Relaxed structures from a DFT study of interstitial P in LiTaO3 (R3c)

They can include metastable forms and reference structures, such as a clean host or a free molecule. Learned potentials proposed many of the starting structures, and made any amorphous part.

A periodic cell (Li38O114PTa38, charge -2, atomic moments summing to 0.7 μB), relaxed in r2SCAN:
191
Lattice="7.706 10.3812 4.6005 12.8434 -1.483 -4.6005 -5.1374 11.8642 -4.6005" pbc="T T T"
Li 7.711 10.376 -9.15
O 8.344 8.931 -7.532
O 6.135 10.541 -7.522
O 8.623 11.643 -7.534
Li 5.128 8.906 -6.851
Li 10.266 8.894 -6.886
Li 7.666 13.273 -6.809
Ta 10.26 14.944 -6.348
Ta 10.254 5.941 -6.178
Ta 2.566 10.357 -6.158
Ta 7.686 10.362 -6.185
O 12.098 2.964 -5.196
O 9.237 4.594 -5.248
O 6.773 5.731 -5.213
O 11.841 5.723 -5.186
O 4.48 7.447 -5.203
O 9.597 7.476 -5.237
O 1.563 9.034 -5.197
O 11.846 9.036 -5.228
O 6.694 9.051 -5.237
O -0.918 10.164 -5.205
O 4.217 10.159 -5.208
O 9.358 10.196 -5.242
O 1.918 11.881 -5.201
O 7.061 11.906 -5.231
O 12.204 11.86 -5.173
O 4.126 13.474 -5.222
O 9.213 13.546 -5.24
O 6.725 14.644 -5.163
O 9.627 16.387 -5.197
O 11.8 18.069 -5.214
O 11.717 14.444 -5.018
Li 12.715 16.265 -4.993
Li 7.684 7.422 -4.559
Li 12.846 7.37 -4.559
Li 5.162 11.855 -4.551
Li 10.269 11.936 -4.589
Li 7.712 16.307 -4.568
Li 10.214 2.953 -4.549
Li -0.002 11.843 -4.543
Li 2.565 7.418 -4.44
Ta 10.252 0.002 -3.882
Ta 12.785 4.391 -3.856
Ta 7.715 4.452 -3.879
Ta 5.121 8.87 -3.851
Ta 10.269 8.929 -3.904
Ta 2.589 13.323 -3.857
Ta -2.58 13.356 -3.884
Ta 7.775 13.359 -3.916
Ta 12.814 13.382 -3.873
Ta 10.26 17.776 -3.855
Ta 15.38 17.777 -3.881
Ta 0.028 8.861 -3.827
O 6.058 4.227 -2.951
O 6.208 7.563 -2.984
O 1.208 16.374 -3.05
O 8.615 -0.226 -2.91
O 5.818 1.509 -2.934
O 10.892 1.519 -2.895
O 3.566 3.117 -2.891
O 8.673 3.11 -2.91
O 11.095 4.232 -2.937
O 8.388 5.981 -2.942
O 13.31 5.99 -2.92
O 1.021 7.59 -2.867
O 11.222 7.608 -2.901
O 3.503 8.642 -2.884
O -1.661 8.688 -2.913
O 8.627 8.724 -2.941
O 13.776 8.664 -2.917
O 0.652 10.424 -2.915
O 5.795 10.404 -2.911
O 10.924 10.427 -2.912
O 16.058 10.46 -2.936
O -1.563 12.034 -2.924
O 3.573 11.975 -2.923
O 8.723 12.022 -2.913
O 13.844 11.992 -2.901
O 0.925 13.148 -2.911
O 6.071 13.11 -2.931
O 16.327 13.143 -2.92
O 3.292 14.814 -2.887
O -1.94 14.892 -2.925
O 8.362 14.882 -2.898
O 13.505 14.863 -2.872
O 6.156 16.478 -2.906
O 11.26 16.47 -2.905
O 16.389 16.454 -2.94
O 3.54 17.617 -2.876
O 8.618 17.605 -2.887
O 13.756 17.611 -2.893
O 10.912 19.325 -2.908
O 13.608 3.039 -2.802
O 3.181 5.915 -2.814
O 11.219 13.104 -2.81
Li 5.179 5.949 -2.273
Li 10.268 5.923 -2.272
Li 0.012 5.956 -2.266
Li 2.577 10.321 -2.268
Li 7.706 10.387 -2.26
Li 12.85 10.381 -2.279
Li 5.186 14.808 -2.269
Li 10.288 14.808 -2.302
Li 0.025 14.883 -2.314
Li 7.725 1.458 -2.24
Li 15.411 14.817 -2.246
O -0.879 17.41 -2.18
Li 7.702 19.274 -2.214
Li 15.334 6.388 -2.006
Ta 5.191 2.923 -1.595
Ta -0.05 2.965 -1.577
Ta 10.259 2.962 -1.56
Ta 7.745 7.433 -1.595
Ta 12.78 7.43 -1.583
Ta 18.021 7.439 -1.607
Ta -0.007 11.868 -1.578
Ta 5.171 11.88 -1.599
Ta 10.287 11.859 -1.558
Ta 15.368 11.855 -1.588
Ta 2.564 16.302 -1.615
Ta 7.713 16.309 -1.557
Ta 12.845 16.313 -1.588
Ta 5.154 20.748 -1.552
Ta 2.66 7.345 -1.407
O 4.521 7.286 -0.848
O 4.639 4.474 -0.658
O 1.332 5.989 -0.747
O 6.823 6.069 -0.657
O 1.927 0.042 -0.61
O 4.14 1.647 -0.616
O 1.631 2.746 -0.639
O 6.828 2.707 -0.635
O 9.611 4.493 -0.596
O 11.833 6.075 -0.611
O 9.391 7.221 -0.629
O 14.424 7.24 -0.585
O 1.948 8.945 -0.615
O 7.093 8.947 -0.629
O 12.152 8.964 -0.614
O 17.353 8.965 -0.626
O 9.286 10.517 -0.603
O 14.406 10.511 -0.613
O 19.547 10.522 -0.609
O 4.143 10.553 -0.624
O 6.806 11.648 -0.624
O 17.043 11.65 -0.614
O 1.654 11.677 -0.626
O 11.922 11.655 -0.577
O 4.504 13.388 -0.62
O 9.612 13.379 -0.592
O 14.761 13.392 -0.622
O 1.534 15.014 -0.615
O 6.713 14.982 -0.613
O 11.829 14.999 -0.599
O 4.23 16.093 -0.625
O 9.353 16.119 -0.579
O 1.903 17.833 -0.648
O 7.059 17.833 -0.591
O 4.133 19.43 -0.612
O 1.667 20.559 -0.618
Li 2.655 4.372 -0.491
Li 7.708 4.415 0.023
Li 5.195 8.922 -0.017
Li 12.854 13.354 0.025
Li 5.131 17.793 0.046
Li 10.261 8.896 0.069
Li 15.418 8.886 0.056
Li 7.696 13.341 0.055
Li 2.551 13.365 0.054
Ta 10.288 5.93 0.73
Ta 5.257 5.957 0.683
Ta 2.578 10.414 0.689
Ta 7.734 10.38 0.728
Ta 12.84 10.358 0.733
Ta 5.114 14.843 0.715
Ta 10.271 14.814 0.729
P 2.952 6.311 1.03
O 5.871 7.538 1.632
O 10.937 7.468 1.686
O 8.725 9.05 1.685
O 13.833 9.04 1.702
O 3.616 9.17 1.703
O 6.083 10.224 1.688
O 11.2 10.18 1.708
O 8.36 11.908 1.686
O 6.136 13.497 1.669
O 8.617 14.603 1.691
O 5.776 16.361 1.676
Li 7.742 7.427 2.343
Li 5.107 11.873 2.337
Li 10.262 11.859 2.348

A periodic cell (Li38O114PTa38, atomic moments summing to 0.6 μB), relaxed in r2SCAN:
191
Lattice="7.706 10.3812 4.6005 12.8434 -1.483 -4.6005 -5.1374 11.8642 -4.6005" pbc="T T T"
Li 7.73 10.38 -9.176
O 6.135 10.557 -7.51
O 8.624 11.673 -7.493
O 8.299 8.954 -7.416
Li 5.132 8.898 -6.876
Li 10.257 8.903 -6.946
Li 7.719 13.348 -6.857
Ta 10.263 5.918 -6.21
Ta 2.607 10.432 -6.175
Ta 7.687 10.39 -6.163
Ta 10.267 14.828 -6.181
O 12.185 3.02 -5.249
O 9.275 4.608 -5.221
O 6.777 5.721 -5.226
O 11.909 5.737 -5.222
O 4.48 7.478 -5.209
O 9.622 7.464 -5.22
O 1.612 9.101 -5.195
O 6.709 9.07 -5.176
O 11.846 9.06 -5.221
O -0.911 10.19 -5.18
O 4.25 10.2 -5.215
O 9.348 10.216 -5.192
O 1.919 11.936 -5.218
O 7.032 11.925 -5.201
O 12.182 11.918 -5.221
O 4.137 13.486 -5.23
O 9.256 13.508 -5.228
O 6.782 14.617 -5.229
O 11.908 14.633 -5.212
O 9.623 16.365 -5.229
O 11.837 17.954 -5.238
Li 10.258 2.967 -4.589
Li 7.691 7.388 -4.586
Li 12.842 7.411 -4.625
Li 0 11.889 -4.56
Li 10.272 11.903 -4.571
Li 7.714 16.284 -4.586
Li 12.865 16.33 -4.561
Li 2.564 7.428 -4.548
Li 5.143 11.877 -4.525
Ta 10.28 -0.013 -3.908
Ta 7.704 4.437 -3.885
Ta 12.818 4.407 -3.931
Ta 5.126 8.92 -3.871
Ta 10.263 8.904 -3.944
Ta -2.581 13.35 -3.871
Ta 2.576 13.342 -3.867
Ta 7.696 13.34 -3.876
Ta 12.858 13.365 -3.888
Ta 10.301 17.793 -3.895
Ta 15.431 17.808 -3.853
Ta -0.001 8.916 -3.849
O 3.335 17.467 -3.065
O 11.184 4.219 -2.964
O 8.337 5.985 -2.952
O 13.521 5.981 -2.997
O 6.179 16.42 -2.99
O 8.659 -0.172 -2.906
O 10.948 1.527 -2.95
O 5.854 1.597 -2.919
O 8.71 3.103 -2.948
O 13.831 3.135 -2.928
O 3.605 3.152 -2.919
O 6.069 4.274 -2.904
O 3.219 5.998 -2.922
O 1.013 7.583 -2.915
O 6.131 7.57 -2.931
O 11.254 7.613 -2.888
O -1.636 8.707 -2.901
O 3.489 8.707 -2.904
O 8.673 8.698 -2.853
O 13.746 8.707 -2.889
O 0.661 10.436 -2.897
O 5.785 10.429 -2.894
O 10.913 10.372 -2.851
O 16.052 10.435 -2.915
O -1.57 12.033 -2.914
O 3.579 12.013 -2.921
O 8.715 12.02 -2.924
O 13.851 12.032 -2.933
O 0.921 13.139 -2.916
O 6.058 13.147 -2.903
O 11.198 13.122 -2.922
O 16.328 13.157 -2.926
O 3.224 14.836 -2.888
O -1.937 14.906 -2.923
O 8.381 14.856 -2.917
O 13.487 14.886 -2.926
O 0.925 16.447 -2.893
O 11.279 16.465 -2.93
O 16.373 16.467 -2.87
O 8.66 17.561 -2.924
O 13.721 17.608 -2.907
O 10.901 19.339 -2.92
Li 0.017 5.936 -2.304
Li 5.119 5.935 -2.254
Li 10.266 5.909 -2.316
Li 15.447 5.922 -2.274
Li 7.702 10.391 -2.256
Li 12.867 10.416 -2.281
Li -0.029 14.82 -2.27
Li 10.304 14.836 -2.264
O 5.288 18.846 -2.277
Li 7.726 1.509 -2.244
Li 2.572 10.391 -2.241
Li 5.146 14.813 -2.248
Li 15.393 14.826 -2.249
Li 8.104 19.198 -2.048
Ta 12.868 7.275 -1.658
Ta 10.292 2.906 -1.618
Ta 0.004 2.963 -1.61
Ta 2.569 7.425 -1.566
Ta 7.653 7.386 -1.596
Ta 17.994 7.428 -1.579
Ta 0.009 11.883 -1.574
Ta 5.136 11.866 -1.552
Ta 10.276 11.885 -1.586
Ta 15.402 11.859 -1.578
Ta 2.556 16.318 -1.609
Ta 7.732 16.291 -1.598
Ta 12.848 16.349 -1.587
Ta 5.181 20.832 -1.597
Ta 5.148 3.003 -1.546
Li 10.194 8.868 -1.076
O 11.839 5.92 -0.823
O 9.581 4.431 -0.682
O 9.316 7.118 -0.678
O 4.22 16.14 -0.656
O 1.927 0.131 -0.61
O 4.164 1.702 -0.568
O 1.638 2.789 -0.625
O 6.797 2.781 -0.6
O 4.471 4.527 -0.62
O 1.561 6.083 -0.645
O 6.659 6.077 -0.629
O 4.207 7.23 -0.602
O 14.477 7.192 -0.627
O 7.071 8.926 -0.597
O 1.913 8.959 -0.614
O 17.313 8.955 -0.621
O 9.256 10.54 -0.64
O 19.547 10.542 -0.642
O 4.121 10.552 -0.604
O 14.372 10.55 -0.635
O 11.931 11.626 -0.623
O 1.641 11.673 -0.602
O 6.779 11.655 -0.605
O 17.053 11.665 -0.627
O 4.487 13.409 -0.615
O 9.637 13.386 -0.605
O 14.753 13.402 -0.633
O 1.552 14.992 -0.628
O 6.693 15.004 -0.632
O 11.836 14.996 -0.632
O 9.368 16.096 -0.628
O 7.158 17.847 -0.626
O 1.972 17.872 -0.631
O 1.599 20.581 -0.565
O 12.11 8.784 -0.458
Li 5.153 17.942 -0.422
O 4.097 19.687 -0.387
Li 2.563 4.454 0.043
Li 7.67 4.451 0.021
Li 15.351 8.904 0.033
Li 2.569 13.358 0.044
Li 7.696 13.352 0.039
Li 12.842 13.386 0.021
Li 5.132 8.916 0.053
Ta 10.209 5.781 0.645
Ta 5.119 5.937 0.744
Ta 2.55 10.382 0.742
Ta 7.736 10.356 0.722
Ta 10.299 14.845 0.717
Ta 5.122 14.864 0.715
Ta 12.835 10.483 0.793
P 11.44 7.789 1.11
O 3.462 5.749 1.68
O 5.79 7.459 1.695
O 3.561 9.062 1.681
O 13.902 9.138 1.692
O 6.063 10.167 1.674
O 8.341 11.922 1.671
O 6.133 13.533 1.661
O 8.639 14.623 1.668
O 5.794 16.363 1.695
O 8.703 9.079 1.751
O 11.256 10.463 1.836
Li 7.736 7.376 2.287
Li 5.138 11.879 2.297
Li 10.242 11.981 2.389

A periodic cell (Li38O114PTa38, charge +2, atomic moments summing to 0.7 μB), relaxed in r2SCAN:
191
Lattice="7.706 10.3812 4.6005 12.8434 -1.483 -4.6005 -5.1374 11.8642 -4.6005" pbc="T T T"
Li 7.707 10.382 -9.187
O 8.356 8.951 -7.527
O 6.15 10.549 -7.516
O 8.628 11.672 -7.506
Li 5.133 8.902 -6.895
Li 10.285 8.893 -6.893
Li 7.648 13.34 -6.869
Ta 10.248 5.95 -6.207
Ta 2.576 10.363 -6.172
Ta 7.739 10.403 -6.193
Ta 10.211 14.755 -6.163
O 11.901 14.647 -5.278
O 9.667 16.368 -5.271
O 12.221 3.033 -5.174
O 9.285 4.58 -5.238
O 6.797 5.713 -5.239
O 11.866 5.73 -5.178
O 4.509 7.458 -5.214
O 9.627 7.476 -5.232
O 1.581 9.035 -5.212
O 6.736 9.047 -5.227
O 11.858 9.048 -5.223
O -0.892 10.155 -5.214
O 4.238 10.16 -5.238
O 9.374 10.186 -5.233
O 1.925 11.891 -5.209
O 7.066 11.908 -5.213
O 12.183 11.914 -5.232
O 4.152 13.434 -5.186
O 9.267 13.485 -5.204
O 6.775 14.61 -5.229
O 11.838 17.938 -5.237
Li 10.223 2.903 -4.575
Li 2.584 7.399 -4.634
Li 7.725 7.389 -4.609
Li 12.895 7.397 -4.595
Li -0.008 11.868 -4.573
Li 7.716 16.305 -4.572
Li 12.834 16.304 -4.58
Li 5.148 11.823 -4.548
Li 10.277 11.85 -4.533
Ta 10.268 -0.009 -3.872
Ta 7.766 4.441 -3.911
Ta 0.032 8.89 -3.864
Ta 5.227 8.911 -3.927
Ta 10.331 8.905 -3.91
Ta -2.564 13.324 -3.873
Ta 12.835 13.348 -3.894
Ta 10.274 17.781 -3.878
Ta 15.404 17.81 -3.883
Ta 12.618 4.478 -3.781
Ta 2.585 13.301 -3.838
Ta 7.664 13.337 -3.845
O 6.081 4.218 -2.992
O 3.221 6.003 -2.951
O 8.621 -0.23 -2.92
O 5.848 1.496 -2.945
O 10.897 1.552 -2.932
O 8.686 3.096 -2.902
O 3.579 3.156 -2.893
O 11.028 4.301 -2.861
O 8.362 5.991 -2.947
O 13.411 5.971 -2.859
O 1.039 7.575 -2.893
O 6.162 7.566 -2.928
O 11.252 7.585 -2.899
O -1.63 8.676 -2.913
O 3.521 8.748 -2.945
O 8.639 8.734 -2.943
O 13.754 8.668 -2.924
O 0.657 10.424 -2.908
O 5.798 10.437 -2.932
O 10.927 10.44 -2.926
O 16.052 10.431 -2.928
O -1.546 12.008 -2.939
O 3.572 11.986 -2.893
O 8.702 12.033 -2.91
O 13.83 12.036 -2.93
O 0.908 13.144 -2.93
O 11.184 13.147 -2.931
O 16.328 13.135 -2.93
O 6.031 13.15 -2.908
O -1.956 14.885 -2.916
O 3.199 14.86 -2.906
O 8.345 14.874 -2.932
O 13.473 14.886 -2.946
O 0.982 16.487 -2.912
O 6.128 16.463 -2.898
O 11.275 16.468 -2.921
O 16.403 16.471 -2.918
O 3.478 17.586 -2.917
O 8.622 17.567 -2.937
O 13.762 17.6 -2.919
O 10.916 19.313 -2.924
O 13.745 3.198 -2.846
O 0.979 4.263 -2.835
Li 5.163 5.877 -2.414
Li 7.766 1.411 -2.273
Li -0.022 5.959 -2.284
Li 7.712 10.423 -2.254
Li 12.853 10.379 -2.279
Li 10.27 14.832 -2.294
Li 15.392 14.812 -2.287
Li -0.026 14.85 -2.299
Li 7.718 19.259 -2.255
Li 10.225 5.97 -2.192
Li 15.352 5.983 -2.218
Li 2.562 10.405 -2.236
Li 5.119 14.826 -2.246
Ta 5.344 2.908 -1.655
Ta 2.724 7.525 -1.687
Ta 7.792 7.503 -1.655
Ta -0.065 2.961 -1.591
Ta 12.83 7.404 -1.56
Ta 17.97 7.413 -1.57
Ta 15.404 11.848 -1.586
Ta 0.017 11.877 -1.581
Ta 10.289 11.859 -1.576
Ta 2.563 16.318 -1.565
Ta 7.692 16.305 -1.579
Ta 12.857 16.315 -1.589
Ta 5.162 20.733 -1.558
Ta 10.228 2.92 -1.524
Ta 5.141 11.854 -1.546
Li 2.951 3.524 -1.184
O 1.546 2.559 -0.651
O 4.752 4.502 -0.706
O 4.367 7.295 -0.677
O 1.987 8.989 -0.651
O 1.961 -0.005 -0.578
O 4.122 1.782 -0.629
O 6.909 2.724 -0.637
O 9.62 4.46 -0.569
O 6.865 6.089 -0.606
O 11.828 6.085 -0.595
O 9.384 7.207 -0.642
O 14.483 7.21 -0.62
O 7.08 8.946 -0.63
O 17.331 8.931 -0.608
O 12.171 8.954 -0.614
O 4.155 10.546 -0.59
O 9.283 10.544 -0.616
O 14.393 10.52 -0.643
O 19.501 10.534 -0.632
O 6.797 11.644 -0.627
O 17.041 11.639 -0.62
O 1.648 11.673 -0.613
O 11.922 11.669 -0.603
O 4.497 13.398 -0.618
O 9.627 13.394 -0.607
O 14.783 13.394 -0.642
O 1.556 14.992 -0.624
O 6.712 14.978 -0.607
O 11.85 14.989 -0.622
O 4.218 16.11 -0.618
O 9.356 16.098 -0.63
O 1.923 17.842 -0.613
O 7.08 17.834 -0.608
O 4.138 19.419 -0.617
O 1.651 20.553 -0.622
O 1.442 6.397 -0.436
P 2.552 5.315 -0.021
Li 15.412 8.888 0.039
Li 2.57 13.349 0.044
Li 7.695 13.315 0.024
Li 12.872 13.358 -0.019
Li 5.151 17.797 0.029
Li 7.794 4.388 0.074
Li 10.268 8.898 0.06
Li 5.173 8.956 0.057
Ta 5.39 5.979 0.572
Ta 10.275 5.924 0.74
Ta 12.841 10.331 0.701
Ta 2.561 10.368 0.73
Ta 7.715 10.369 0.731
Ta 5.122 14.845 0.718
Ta 10.274 14.831 0.673
O 3.322 5.801 1.325
O 8.322 11.929 1.65
O 5.801 7.445 1.694
O 10.929 7.448 1.691
O 13.85 9.042 1.681
O 3.57 9.051 1.69
O 8.731 9.061 1.688
O 6.06 10.152 1.673
O 11.215 10.167 1.698
O 6.131 13.509 1.68
O 5.786 16.364 1.681
Li 10.239 11.784 2.233
Li 5.116 11.846 2.329
Li 7.734 7.428 2.372

A periodic cell (Li38O114PTa38, charge +4, atomic moments summing to 0.8 μB), relaxed in r2SCAN:
191
Lattice="7.706 10.3812 4.6005 12.8434 -1.483 -4.6005 -5.1374 11.8642 -4.6005" pbc="T T T"
Li 7.741 10.428 -9.145
O 8.365 8.934 -7.524
O 6.14 10.55 -7.538
O 8.627 11.659 -7.543
Li 5.136 8.897 -6.953
Li 10.254 8.873 -6.868
Li 7.722 13.368 -6.866
Ta 10.299 5.922 -6.166
Ta 2.534 10.394 -6.21
Ta 7.734 10.404 -6.21
Ta 10.285 14.844 -6.186
O 4.466 7.453 -5.267
O 6.724 9.039 -5.266
O 4.222 10.201 -5.267
O 12.194 2.999 -5.219
O 9.272 4.61 -5.217
O 6.772 5.721 -5.22
O 11.944 5.714 -5.23
O 9.652 7.456 -5.22
O 1.569 9.072 -5.219
O 11.86 9.064 -5.225
O -0.929 10.175 -5.234
O 9.359 10.165 -5.231
O 1.929 11.922 -5.232
O 7.071 11.902 -5.22
O 12.196 11.917 -5.239
O 4.128 13.53 -5.219
O 9.275 13.511 -5.233
O 6.783 14.624 -5.218
O 11.923 14.619 -5.238
O 9.63 16.367 -5.227
O 11.883 17.883 -5.175
Li 10.266 2.982 -4.568
Li 2.543 7.399 -4.609
Li 7.73 7.401 -4.608
Li 12.837 7.392 -4.576
Li 0.01 11.866 -4.611
Li 5.136 11.891 -4.608
Li 10.271 11.852 -4.61
Li 7.695 16.298 -4.584
Li 12.867 16.257 -4.544
Ta 5.136 8.897 -4.067
Ta 7.702 4.417 -3.905
Ta 12.842 4.438 -3.881
Ta -0.028 8.916 -3.906
Ta 10.288 8.895 -3.881
Ta 12.877 13.333 -3.921
Ta -2.576 13.383 -3.921
Ta 2.563 13.36 -3.881
Ta 7.735 13.36 -3.906
Ta 10.285 0.056 -3.84
Ta 10.219 17.777 -3.84
Ta 15.455 17.758 -3.84
O 8.629 -0.188 -2.922
O 5.796 1.515 -2.933
O 10.946 1.552 -2.911
O 3.571 3.111 -2.942
O 8.72 3.126 -2.928
O 13.863 3.124 -2.942
O 6.052 4.236 -2.931
O 11.203 4.251 -2.918
O 3.207 5.971 -2.917
O 8.328 5.98 -2.931
O 13.501 5.976 -2.936
O 1.014 7.595 -2.93
O 6.118 7.644 -2.908
O 11.311 7.582 -2.928
O -1.653 8.681 -2.927
O 3.561 8.676 -2.908
O 8.636 8.691 -2.916
O 13.823 8.672 -2.929
O 0.64 10.438 -2.932
O 5.732 10.374 -2.909
O 10.932 10.435 -2.942
O 16.077 10.406 -2.927
O -1.587 12.019 -2.933
O 3.566 12.032 -2.916
O 8.717 12.021 -2.932
O 13.854 12.014 -2.946
O 0.907 13.149 -2.941
O 6.069 13.12 -2.93
O 16.321 13.126 -2.941
O 11.2 13.161 -2.932
O -1.921 14.891 -2.947
O 3.189 14.903 -2.928
O 8.345 14.886 -2.927
O 13.489 14.876 -2.943
O 16.42 16.439 -2.91
O 0.988 16.533 -2.929
O 6.126 16.475 -2.917
O 11.26 16.466 -2.923
O 3.483 17.603 -2.936
O 8.594 17.603 -2.909
O 13.772 17.584 -2.937
O 10.909 19.322 -2.938
Li 5.153 5.939 -2.458
Li 2.564 10.362 -2.458
Li 7.691 10.392 -2.46
Li 7.736 1.477 -2.267
Li -0.005 5.919 -2.287
Li 10.288 5.934 -2.285
Li 15.377 5.885 -2.273
Li 12.846 10.368 -2.269
Li 0.008 14.839 -2.27
Li 5.127 14.84 -2.285
Li 15.421 14.804 -2.267
Li 10.262 14.86 -2.266
Li 7.678 19.283 -2.266
Ta 5.166 2.887 -1.658
Ta -0.085 11.877 -1.658
Ta 10.328 11.929 -1.658
Ta -0.045 2.962 -1.593
Ta 10.269 2.992 -1.566
Ta 2.514 7.418 -1.627
Ta 7.73 7.366 -1.627
Ta 12.868 7.378 -1.593
Li 5.139 8.9 -1.57
Ta 15.419 11.847 -1.586
Ta 5.166 11.909 -1.627
Ta 7.684 16.295 -1.567
Ta 12.849 16.276 -1.61
Ta 2.588 16.353 -1.593
Ta 5.118 20.764 -1.586
Ta 17.979 7.414 -1.276
O 4.427 4.473 -0.655
O 14.544 7.185 -0.664
O 9.324 10.496 -0.655
O 19.5 10.506 -0.663
O 1.659 11.726 -0.655
O 1.916 17.901 -0.664
O 1.927 0.052 -0.638
O 4.13 1.639 -0.638
O 1.624 2.736 -0.643
O 6.768 2.774 -0.625
O 9.628 4.521 -0.629
O 1.573 6.092 -0.633
O 6.679 6.102 -0.627
O 11.855 6.094 -0.618
O 9.35 7.214 -0.633
O 4.233 7.289 -0.608
O 6.984 8.921 -0.609
O 12.23 8.937 -0.643
O 17.251 8.944 -0.575
O 1.944 8.961 -0.629
O 4.193 10.486 -0.609
O 14.404 10.541 -0.638
O 6.786 11.631 -0.627
O 11.927 11.656 -0.639
O 17.065 11.651 -0.627
O 4.488 13.389 -0.634
O 9.625 13.373 -0.625
O 14.77 13.387 -0.632
O 1.556 15.022 -0.642
O 6.681 14.976 -0.629
O 11.829 14.989 -0.631
O 4.205 16.118 -0.618
O 9.336 16.088 -0.62
O 7.062 17.842 -0.617
O 4.126 19.437 -0.626
O 1.687 20.629 -0.575
Li 2.478 4.421 0.004
Li 7.727 4.455 0.026
Li 10.343 8.832 0.004
Li 2.589 13.439 0.004
Li 7.688 13.362 0.026
Li 12.835 13.354 -0.009
Li 5.156 17.793 0.032
Li 15.351 8.904 0.056
Ta 5.061 5.766 0.574
Ta 7.887 10.399 0.573
Ta 2.461 10.529 0.573
Ta 10.283 5.936 0.721
P 5.136 8.898 0.698
Ta 12.814 10.357 0.68
Ta 5.128 14.836 0.72
Ta 10.264 14.819 0.72
O 5.718 7.636 1.541
O 3.754 9.026 1.54
O 5.939 10.032 1.541
O 3.497 5.756 1.675
O 10.911 7.479 1.659
O 8.679 9.05 1.674
O 13.844 9.058 1.658
O 11.183 10.171 1.654
O 8.305 11.87 1.67
O 6.13 13.495 1.665
O 8.616 14.59 1.672
O 5.785 16.349 1.682
Li 7.759 7.41 2.326
Li 5.114 11.914 2.325
Li 10.261 11.866 2.33

A periodic cell (Li16O48PTa16, charge -3), relaxed in r2SCAN:
81
Lattice="5.1374 -8.8982 0 -5.1374 -8.8982 0 -5.1374 -2.9661 -9.201" pbc="T T T"
Li -5.197 -11.737 -9.113
Li -0.041 -11.754 -9.029
Ta -2.531 -10.38 -8.507
Ta -5.157 -5.98 -8.487
Ta -5.159 -14.792 -8.414
Ta -7.748 -10.38 -8.42
Li -5.061 -17.906 -7.74
O -6.607 -11.703 -7.561
O -1.67 -15.14 -7.523
O -6.791 -14.986 -7.464
O -4.421 -13.297 -7.46
O -1.486 -11.611 -7.516
O -4.175 -10.567 -7.473
O -1.879 -8.8 -7.546
O -4.196 -16.126 -7.425
O -7.072 -8.912 -7.389
O -4.164 -7.277 -7.437
O -4.181 -19.64 -7.328
O -4.547 -4.56 -7.323
Li -2.473 -13.313 -7.17
Li -5.163 -8.936 -6.859
Li -7.668 -13.247 -6.798
Ta -2.503 -7.475 -6.176
Ta -2.637 -16.322 -6.145
Ta -5.096 -11.845 -6.127
Ta 0.013 -11.949 -5.972
O -1.412 -13.327 -5.658
Li -5.075 -5.923 -5.483
O -3.238 -3.138 -5.363
O -6.108 -13.153 -5.213
O -5.761 -10.285 -5.194
O -3.541 -8.733 -5.158
O -6.058 -7.576 -5.197
O -0.901 -7.619 -5.157
O -3.116 -5.934 -5.21
O -3.539 -17.683 -5.128
O -3.275 -14.889 -5.085
O -3.548 -12.025 -5.066
O -0.702 -10.384 -5.096
Li -5.138 -14.735 -4.567
Li -7.644 -10.409 -4.625
Li -2.606 -10.398 -4.445
Ta -2.363 -13.383 -3.902
Ta -0.001 -8.896 -3.882
Ta -5.159 -8.819 -3.863
Ta -2.616 -4.471 -3.857
P 0.167 -12.939 -3.608
O -1.291 -5.808 -3.147
O -1.643 -17.972 -2.876
O -4.108 -13.551 -2.865
O -1.897 -2.875 -2.905
O -1.758 -14.811 -2.751
O -2.124 -11.744 -2.819
O -4.2 -10.149 -2.842
O 1.01 -10.148 -2.822
O -1.655 -9.08 -2.847
O 0.683 -7.455 -2.8
O -4.48 -7.373 -2.833
Li -5.066 -11.902 -2.461
Li -2.49 -7.209 -2.304
Li 2.552 -7.474 -2.148
O -3.265 -5.158 -2.084
Li -0.057 -11.468 -1.907
Ta 0.026 -14.698 -1.707
Ta 0.034 -5.885 -1.682
Ta 2.605 -10.395 -1.589
Ta -2.629 -10.326 -1.54
O -1.175 -7.127 -0.662
O -0.66 -4.371 -0.661
O -1.05 -16.081 -0.608
O -0.642 -13.225 -0.561
O 1.544 -11.641 -0.571
O 1.939 -8.853 -0.575
O -3.574 -11.687 -0.526
O -0.957 -10.518 -0.538
O -3.309 -8.866 -0.514
O 1.568 -6.127 -0.532
O -0.946 -1.641 -0.496
Li -2.644 -4.553 -0.335
O 1.278 -15.106 -0.124
Li -2.559 -13.367 -0.052
